Relaxed structures: ZrOTe

In ZrOTe, a fraction x of the Te atoms was replaced by S. Every composition used one cell of 12 atoms with 4 of these sites, and the atoms and the lattice relaxed.

ZrOTe (Cmc21), relaxed in r2SCAN+D3(BJ) (VASP):
{"group": "Cmc2_1", "cell": {"a": 3.638, "b": 6.307, "c": 10.231}, "sites": [["O", "4a", 0, 0.4998, 0.0856], ["Te", "4a", 0, 0.1665, 0.3433], ["Zr", "4a", 0, 0.1665, 0.0426]]}

ZrOTe (Cmc21), relaxed in rev-vdW-DF2 (VASP):
{"group": "Cmc2_1", "cell": {"a": 3.635, "b": 6.295, "c": 10.31}, "sites": [["O", "4a", 0, 0.4998, 0.9145], ["Te", "4a", 0, 0.1664, 0.1574], ["Zr", "4a", 0, 0.167, 0.4565]]}

Zr4O4Te3S (Cm), relaxed in rev-vdW-DF2 (VASP):
{"group": "Cm", "cell": {"a": 21.088, "b": 3.608, "c": 6.249, "beta": 107.1}, "sites": [["O", "2a", 0.0456, 0, 0.0494], ["O", "2a", 0.0479, 0.5, 0.5408], ["O", "2a", 0.2889, 0, 0.2879], ["O", "2a", 0.2919, 0.5, 0.793], ["S", "2a", 0.1816, 0, 0.5192], ["Te", "2a", 0.1667, 0.5, 0.9989], ["Te", "2a", 0.4208, 0.5, 0.5838], ["Te", "2a", 0.4214, 0, 0.0913], ["Zr", "2a", 0.0216, 0.5, 0.8542], ["Zr", "2a", 0.0268, 0, 0.359], ["Zr", "2a", 0.2633, 0.5, 0.4369], ["Zr", "2a", 0.2666, 0, 0.9286]]}

Zr2O2TeS (Cm), relaxed in rev-vdW-DF2 (VASP):
{"group": "Cm", "cell": {"a": 20.804, "b": 3.575, "c": 6.193, "beta": 107.18}, "sites": [["O", "2a", 0.0427, 0, 0.0481], ["O", "2a", 0.048, 0.5, 0.5381], ["O", "2a", 0.2928, 0, 0.2996], ["O", "2a", 0.2943, 0.5, 0.7913], ["S", "2a", 0.1816, 0, 0.5199], ["S", "2a", 0.4347, 0.5, 0.5953], ["Te", "2a", 0.1654, 0.5, 0.0016], ["Te", "2a", 0.4168, 0, 0.0872], ["Zr", "2a", 0.0146, 0.5, 0.8386], ["Zr", "2a", 0.0209, 0, 0.356], ["Zr", "2a", 0.2649, 0.5, 0.4392], ["Zr", "2a", 0.2663, 0, 0.9282]]}

Zr4O4TeS3 (Cm), relaxed in rev-vdW-DF2 (VASP):
{"group": "Cm", "cell": {"a": 19.652, "b": 3.562, "c": 6.174, "beta": 108.19}, "sites": [["O", "2a", 0.2091, 0.5, 0.2165], ["O", "2a", 0.2117, 0, 0.7075], ["O", "2a", 0.4475, 0, 0.9462], ["O", "2a", 0.4512, 0.5, 0.4527], ["S", "2a", 0.0669, 0, 0.2293], ["S", "2a", 0.3272, 0.5, 0.6576], ["S", "2a", 0.3274, 0, 0.1646], ["Te", "2a", 0.0841, 0.5, 0.751], ["Zr", "2a", 0.2375, 0, 0.4054], ["Zr", "2a", 0.2419, 0.5, 0.9086], ["Zr", "2a", 0.4746, 0.5, 0.8129], ["Zr", "2a", 0.4779, 0, 0.3045]]}

ZrOS (P63mc), relaxed in r2SCAN+D3(BJ) (VASP):
{"group": "P6_3mc", "cell": {"a": 3.547, "c": 8.769}, "sites": [["O", "2a", 0, 0, 0.0906], ["S", "2b", "1/3", "2/3", 0.3463], ["Zr", "2b", "1/3", "2/3", 0.0346]]}

ZrOS (P63mc), relaxed in rev-vdW-DF2 (VASP):
{"group": "P6_3mc", "cell": {"a": 3.55, "c": 8.805}, "sites": [["O", "2a", 0, 0, 0.0915], ["S", "2b", "1/3", "2/3", 0.3459], ["Zr", "2b", "1/3", "2/3", 0.0341]]}
